Relaxed structures: Co2PdNi3

In Co2PdNi3, every Co atom was replaced by Mn or Pt. Each began in the structure of Co2PdNi3, and the atoms and the lattice relaxed within its symmetry.

Pt2PdNi3 (P2/m), held on the lattice of Co2PdNi3, spin-polarized, relaxed in PBEsol (VASP):
{"group": "P2/m", "cell": {"a": 4.357, "b": 2.52, "c": 6.121, "beta": 90.17}, "sites": [["Ni", "1e", 0.5, 0.5, 0], ["Ni", "2n", 0.1658, 0.5, 0.6659], ["Pd", "1a", 0, 0, 0], ["Pt", "2m", 0.334, 0, 0.3305]]}
